Relaxed structures: Al4CN2O

One point defect at a time was put into Al4CN2O: C vacancy; N-on-C antisite. The perfect cell has 40 atoms. Its lattice was held, and the atoms relaxed.

Al4CN2O (I-42m), relaxed in r2SCAN+D4:
{"group": "I-42m", "cell": {"a": 4.379, "c": 8.939}, "sites": [["Al", "8i", 0.2443, 0.2443, 0.8723], ["C", "2a", 0, 0, 0], ["N", "4d", 0, 0.5, 0.25], ["O", "2b", 0, 0, 0.5]]}

A neutral C vacancy in Al4CN2O (I-42m), 40-atom cell, spin-polarized, relaxed in r2SCAN:
{"group": "I-4", "cell": {"a": 9.818, "c": 8.96}, "sites": [["Al", "8g", 0.0444, 0.8461, 0.3795], ["Al", "8g", 0.0487, 0.3536, 0.6379], ["Al", "8g", 0.0502, 0.3485, 0.1204], ["Al", "8g", 0.0544, 0.8512, 0.8766], ["Al", "8g", 0.2454, 0.2501, 0.3782], ["C", "8g", 0.0996, 0.2028, 0.249], ["N", "2a", 0, 0, 0], ["N", "2b", 0, 0, 0.5], ["N", "8g", 0.098, 0.697, 0.505], ["N", "8g", 0.0995, 0.696, 0.9951], ["O", "2c", 0, 0.5, 0.25], ["O", "8g", 0.102, 0.1941, 0.7518]]}

A neutral C vacancy in Al4CN2O (I-42m), 40-atom cell, spin-polarized, relaxed in PBEsol:
{"group": "I-4", "cell": {"a": 9.832, "c": 8.98}, "sites": [["Al", "8g", 0.0447, 0.346, 0.6297], ["Al", "8g", 0.0487, 0.8537, 0.8881], ["Al", "8g", 0.0501, 0.8489, 0.3704], ["Al", "8g", 0.0542, 0.3512, 0.1265], ["Al", "8g", 0.2456, 0.7503, 0.6282], ["C", "8g", 0.0995, 0.7029, 0.499], ["N", "2c", 0, 0.5, 0.25], ["N", "2d", 0, 0.5, 0.75], ["N", "8g", 0.0979, 0.1968, 0.7554], ["N", "8g", 0.0995, 0.1958, 0.2448], ["O", "2b", 0, 0, 0.5], ["O", "8g", 0.1019, 0.6942, 0.0018]]}

A neutral C vacancy in Al4CN2O (I-42m), 40-atom cell, spin-polarized, relaxed in r2SCAN+D4:
{"group": "I-4", "cell": {"a": 9.792, "c": 8.939}, "sites": [["Al", "8g", 0.0446, 0.3461, 0.6296], ["Al", "8g", 0.0486, 0.8538, 0.8882], ["Al", "8g", 0.0502, 0.8487, 0.3703], ["Al", "8g", 0.0543, 0.3512, 0.1265], ["Al", "8g", 0.2454, 0.7502, 0.6283], ["C", "8g", 0.0995, 0.7029, 0.499], ["N", "2c", 0, 0.5, 0.25], ["N", "2d", 0, 0.5, 0.75], ["N", "8g", 0.098, 0.1969, 0.7552], ["N", "8g", 0.0995, 0.1959, 0.245], ["O", "2b", 0, 0, 0.5], ["O", "8g", 0.102, 0.6941, 0.0018]]}

A neutral N-on-C antisite in Al4CN2O (I-42m), 40-atom cell, spin-polarized, relaxed in r2SCAN:
{"group": "I-4", "cell": {"a": 9.818, "c": 8.96}, "sites": [["Al", "8g", 0.0468, 0.8478, 0.3806], ["Al", "8g", 0.0488, 0.3526, 0.6231], ["Al", "8g", 0.0507, 0.347, 0.1211], ["Al", "8g", 0.0543, 0.8524, 0.8778], ["Al", "8g", 0.2444, 0.2504, 0.3795], ["C", "8g", 0.0983, 0.2011, 0.2503], ["N", "2a", 0, 0, 0], ["N", "2b", 0, 0, 0.5], ["N", "2d", 0, 0.5, 0.75], ["N", "8g", 0.0988, 0.6981, 0.9957], ["N", "8g", 0.1, 0.6978, 0.504], ["O", "2c", 0, 0.5, 0.25], ["O", "8g", 0.0993, 0.204, 0.7503]]}

A neutral N-on-C antisite in Al4CN2O (I-42m), 40-atom cell, spin-polarized, relaxed in PBEsol:
{"group": "I-4", "cell": {"a": 9.832, "c": 8.98}, "sites": [["Al", "8g", 0.0473, 0.3479, 0.63], ["Al", "8g", 0.0487, 0.8525, 0.8737], ["Al", "8g", 0.0507, 0.8474, 0.3716], ["Al", "8g", 0.0538, 0.3524, 0.1272], ["Al", "8g", 0.2446, 0.7507, 0.629], ["C", "8g", 0.0983, 0.701, 0.5004], ["N", "2a", 0, 0, 0], ["N", "2c", 0, 0.5, 0.25], ["N", "2d", 0, 0.5, 0.75], ["N", "8g", 0.0986, 0.198, 0.2455], ["N", "8g", 0.1001, 0.1978, 0.754], ["O", "2b", 0, 0, 0.5], ["O", "8g", 0.0995, 0.7037, 0.0003]]}

A neutral N-on-C antisite in Al4CN2O (I-42m), 40-atom cell, spin-polarized, relaxed in r2SCAN+D4:
{"group": "I-4", "cell": {"a": 9.792, "c": 8.939}, "sites": [["Al", "8g", 0.047, 0.3478, 0.6305], ["Al", "8g", 0.0487, 0.8526, 0.8732], ["Al", "8g", 0.0507, 0.8472, 0.3712], ["Al", "8g", 0.0541, 0.3524, 0.1277], ["Al", "8g", 0.2445, 0.7505, 0.6294], ["C", "8g", 0.0983, 0.7011, 0.5004], ["N", "2a", 0, 0, 0], ["N", "2c", 0, 0.5, 0.25], ["N", "2d", 0, 0.5, 0.75], ["N", "8g", 0.0987, 0.1981, 0.2456], ["N", "8g", 0.1, 0.1978, 0.754], ["O", "2b", 0, 0, 0.5], ["O", "8g", 0.0994, 0.7039, 0.0004]]}
